Relaxed structures: TiS

Films of TiS with (11-20) faces were cut to different thicknesses. Each has the bulk's composition, and bare surfaces. The in-plane lattice was held at the bulk's, and all atoms relaxed.

The (11-20) surface of TiS (P-6m2), 11.4 Å film, relaxed in PBE (VASP):
14
Lattice="3.22 0 0 0 5.6584 0 0 0 22.8006" pbc="T T F"
S 1.61 2.774 6.306
Ti 0 4.463 6.861
S 1.61 0.075 8.125
Ti 0 1.975 8.106
S 1.61 2.873 9.772
Ti 0 4.764 9.762
S 1.61 0.05 11.4
Ti 0 1.937 11.4
S 1.61 2.873 13.029
Ti 0 4.764 13.039
S 1.61 0.075 14.675
Ti 0 1.975 14.694
Ti 0 4.463 15.94
S 1.61 2.774 16.494
